Relaxed structures: HgZnSeTe

In HgZnSeTe, every Zn atom was replaced by Mg or Cd. Each began in the structure of HgZnSeTe, and the atoms and the lattice relaxed within its symmetry.

HgMgSeTe (Pmn21), relaxed in PBEsol (VASP):
{"group": "Pmn2_1", "cell": {"a": 4.44, "b": 8.77, "c": 6.225}, "sites": [["Hg", "2a", 0, 0.134, 0.9802], ["Mg", "2a", 0, 0.6042, 0.0251], ["Se", "2a", 0, 0.3903, 0.7409], ["Te", "2a", 0, 0.8604, 0.7538]]}

HgCdSeTe (Pmn21), relaxed in PBEsol (VASP):
{"group": "Pmn2_1", "cell": {"a": 4.464, "b": 8.911, "c": 6.3}, "sites": [["Cd", "2a", 0, 0.612, 0.0185], ["Hg", "2a", 0, 0.1328, 0.9823], ["Se", "2a", 0, 0.3835, 0.7485], ["Te", "2a", 0, 0.8656, 0.7507]]}

HgCdSeTe (Pmn21), held on the lattice of HgZnSeTe, relaxed in r2SCAN (VASP):
{"group": "Pmn2_1", "cell": {"a": 4.299, "b": 8.749, "c": 6.076}, "sites": [["Cd", "2a", 0, 0.572, 0.0338], ["Hg", "2a", 0, 0.0794, 0.9838], ["Se", "2a", 0, 0.3546, 0.7478], ["Te", "2a", 0, 0.8275, 0.7346]]}

HgCdSeTe (Pmn21), held on the lattice of HgZnSeTe, relaxed in PBEsol (VASP):
{"group": "Pmn2_1", "cell": {"a": 4.272, "b": 8.666, "c": 6.044}, "sites": [["Cd", "2a", 0, 0.5715, 0.0341], ["Hg", "2a", 0, 0.0803, 0.9832], ["Se", "2a", 0, 0.3532, 0.7481], ["Te", "2a", 0, 0.826, 0.7346]]}
